Relaxed structures: Ag9Ga2Sn

One point defect at a time was put into Ag9Ga2Sn: Sn-on-Ga antisite; Sn interstitial; O interstitial. The perfect cell has 36 atoms. Its lattice was held, and the atoms relaxed.

Ag9Ga2Sn (P-3), relaxed in r2SCAN:
{"group": "P-3", "cell": {"a": 5.869, "c": 7.082}, "sites": [["Ag", "3e", 0, 0.5, 0], ["Ag", "6g", 0.1677, 0.8295, 0.3384], ["Ga", "2d", "1/3", "2/3", 0.6639], ["Sn", "1a", 0, 0, 0]]}

Ag9Ga2Sn (P-3), relaxed in PBEsol:
{"group": "P-3", "cell": {"a": 5.802, "c": 7.01}, "sites": [["Ag", "3e", 0, 0.5, 0], ["Ag", "6g", 0.168, 0.8301, 0.3383], ["Ga", "2d", "1/3", "2/3", 0.6655], ["Sn", "1a", 0, 0, 0]]}

A neutral Sn-on-Ga antisite in Ag9Ga2Sn (P-3), 36-atom cell, relaxed in r2SCAN:
{"group": "R3", "cell": {"a": 10.165, "c": 21.247}, "sites": [["Ag", "9b", 0.0006, 0.1678, 0.222], ["Ag", "9b", 0.0007, 0.834, 0.3332], ["Ag", "9b", 0.0009, 0.5013, 0.1128], ["Ag", "9b", 0.006, 0.5065, 0.4465], ["Ag", "9b", 0.1628, 0.6667, 0.6643], ["Ag", "9b", 0.1636, 0.0001, 0.5543], ["Ag", "9b", 0.1649, 0.0013, 0.8871], ["Ag", "9b", 0.1661, 0.1654, 0.667], ["Ag", "9b", 0.1666, 0.8274, 0.1127], ["Ga", "3a", 0, 0, 0.4449], ["Ga", "3a", 0, 0, 0.7792], ["Ga", "9b", 0.001, 0.6656, 0.2217], ["Sn", "3a", 0, 0, 0.111], ["Sn", "9b", 0.0001, 0.3338, 0.3334]]}

A neutral Sn-on-Ga antisite in Ag9Ga2Sn (P-3), 36-atom cell, relaxed in PBEsol:
{"group": "R3", "cell": {"a": 10.05, "c": 21.029}, "sites": [["Ag", "9b", 0.0001, 0.8297, 0.9977], ["Ag", "9b", 0.0002, 0.1675, 0.222], ["Ag", "9b", 0.0003, 0.1639, 0.5544], ["Ag", "9b", 0.0007, 0.834, 0.3333], ["Ag", "9b", 0.0009, 0.5014, 0.1127], ["Ag", "9b", 0.0057, 0.5062, 0.4464], ["Ag", "9b", 0.1651, 0.0015, 0.8871], ["Ag", "9b", 0.1662, 0.1654, 0.6669], ["Ag", "9b", 0.1667, 0.8278, 0.1128], ["Ga", "3a", 0, 0, 0.4444], ["Ga", "3a", 0, 0, 0.7785], ["Ga", "9b", 0.0004, 0.6681, 0.5554], ["Sn", "3a", 0, 0, 0.1104], ["Sn", "9b", 0.0006, 0.3334, 0.6669]]}

A neutral Sn interstitial in Ag9Ga2Sn (P-3), 36-atom cell, relaxed in r2SCAN (doubtful: the cell, or its vacuum, may be too small for this result):
{"group": "R-3", "cell": {"a": 10.165, "c": 21.247}, "sites": [["Ag", "9d", 0, 0.5, 0.5], ["Ag", "18f", 0.0075, 0.4784, 0.1744], ["Ag", "18f", 0.0322, 0.5905, 0.0556], ["Ag", "18f", 0.0349, 0.1753, 0.9447], ["Ag", "18f", 0.0563, 0.1807, 0.7189], ["Ga", "18f", 0.0213, 0.6043, 0.2833], ["Sn", "6c", 0, 0, 0.1697], ["Sn", "6c", 0, 0, 0.4277]]}

A neutral Sn interstitial in Ag9Ga2Sn (P-3), 36-atom cell, relaxed in PBEsol (doubtful: the cell, or its vacuum, may be too small for this result):
{"group": "R-3", "cell": {"a": 10.05, "c": 21.029}, "sites": [["Ag", "9d", 0, 0.5, 0.5], ["Ag", "18f", 0.0106, 0.4781, 0.1744], ["Ag", "18f", 0.0309, 0.5886, 0.0558], ["Ag", "18f", 0.0334, 0.1749, 0.9445], ["Ag", "18f", 0.0583, 0.1804, 0.7174], ["Ga", "18f", 0.0163, 0.6045, 0.2822], ["Sn", "6c", 0, 0, 0.1703], ["Sn", "6c", 0, 0, 0.4255]]}

A neutral O interstitial in Ag9Ga2Sn (P-3), 36-atom cell, relaxed in r2SCAN:
37
Lattice="-8.2389 0.0609 4.089 -4.089 -8.2389 -0.0609 0.0609 -4.089 8.2389" pbc="T T T"
Ag -4.118 -6.25 1.94
Ag -2.13 -4.119 1.924
Ag -6.196 -8.214 1.978
Ag -4.129 -1.95 1.973
Ga -4.066 -8.236 4.004
Ga -8.184 -8.141 3.965
Ag -6.162 -6.19 4.009
Ag -10.282 -6.106 3.961
Sn -4.143 -4.104 3.983
Ag -6.145 -1.967 4.029
Ag -2.003 -2.044 4.036
Ga -8.221 -4.026 4.569
Ag -4.052 -10.278 6.014
Ag -10.275 -8.181 6.023
Ag -6.046 -8.222 6.017
Ag -8.194 -6.17 6.01
Ag -4.064 -1.987 6.039
Ag -4.046 -6.197 6.075
Ag -6.096 -4.062 6.116
Ag -2.082 -4.099 6.091
Ag -8.247 -1.951 6.146
Sn -8.177 -8.197 8.019
Ag -10.26 -10.291 8.07
Ag -6.094 -10.297 8.076
Ga -3.996 -8.195 8.08
Ag -10.266 -6.086 8.061
Ag -6.065 -6.067 8.09
Ga -8.195 -4.046 8.122
Ag -2.079 -6.157 8.165
Ga -4.081 -4.064 8.152
Ag -5.932 -8.192 9.991
Ag -8.197 -5.976 10.031
Ag -8.155 -10.324 10.109
Ag -10.324 -8.174 10.085
Ag -6.093 -4.035 10.191
O -8.063 -8.091 11.009
Sn -8.215 -4.089 12.219

A neutral O interstitial in Ag9Ga2Sn (P-3), 36-atom cell, relaxed in PBEsol:
37
Lattice="-8.1499 0.056 4.047 -4.047 -8.1499 -0.056 0.056 -4.047 8.1499" pbc="T T T"
Ag -4.066 -6.18 1.923
Ag -2.103 -4.074 1.912
Ag -4.077 -1.927 1.949
Ag -6.116 -8.131 1.961
Ga -8.105 -8.07 3.934
Ag -10.161 -6.04 3.92
Sn -4.096 -4.056 3.948
Ga -4.026 -8.136 3.959
Ag -6.105 -6.116 3.966
Ag -6.091 -1.963 3.978
Ag -1.988 -2.019 3.994
Ga -8.132 -3.984 4.504
Ag -4.018 -10.174 5.951
Ag -10.158 -8.098 5.96
Ag -5.99 -8.129 5.957
Ag -8.107 -6.101 5.962
Ag -4.015 -6.119 6.016
Ag -2.062 -4.052 6.027
Ag -4.027 -1.966 5.98
Ag -6.035 -4.02 6.055
Ag -8.155 -1.936 6.084
Ag -10.151 -10.179 7.993
Ag -6.032 -10.184 7.995
Sn -8.091 -8.113 7.96
Ga -3.963 -8.118 7.997
Ag -10.161 -6.029 7.983
Ag -6.009 -6.009 8.012
Ga -8.118 -4.004 8.035
Ag -2.048 -6.1 8.072
Ga -4.03 -4.028 8.059
Ag -5.862 -8.107 9.897
Ag -8.118 -5.909 9.935
Ag -8.07 -10.241 10.004
Ag -10.236 -8.09 9.985
Ag -6.038 -4 10.08
O -7.991 -8.027 10.841
Sn -8.124 -4.042 12.096
